Relaxed structures: RbNdS2

Films of RbNdS2 with (11-20) faces were cut to different thicknesses. Each has the bulk's composition, and bare surfaces. The in-plane lattice was held at the bulk's, and all atoms relaxed.

RbNdS2 (R-3m), spin-polarized, relaxed in r2SCAN (VASP):
{"group": "R-3m", "cell": {"a": 4.215, "c": 22.869}, "sites": [["Nd", "3b", 0, 0, 0.5], ["Rb", "3a", 0, 0, 0], ["S", "6c", 0, 0, 0.2317]]}

The (11-20) surface of RbNdS2 (R-3m), 4.1 Å film, spin-polarized, relaxed in PBEsol (VASP):
8
Lattice="7.9108 -0.0001 0 -2.1685 6.8384 0 0 0 15.071" pbc="T T F"
Rb -1.084 3.419 6.306
S 1.805 1.565 6.548
S 3.937 5.274 6.548
Nd 3.955 0 6.996
Nd 2.871 3.419 8.075
S 5.021 1.855 8.523
S 0.721 4.984 8.523
Rb 0 0 8.765

The (11-20) surface of RbNdS2 (R-3m), 4.1 Å film, spin-polarized, relaxed in r2SCAN (VASP):
8
Lattice="8.0028 -0.0156 0 -2.2071 6.9601 0 0 0 15.071" pbc="T T F"
Rb -1.104 3.48 6.279
S 1.832 1.554 6.509
S 3.964 5.39 6.509
Nd 4.001 -0.008 7.069
Nd 2.898 3.472 8.002
S 5.067 1.91 8.562
S 0.729 5.034 8.562
Rb 0 0 8.792
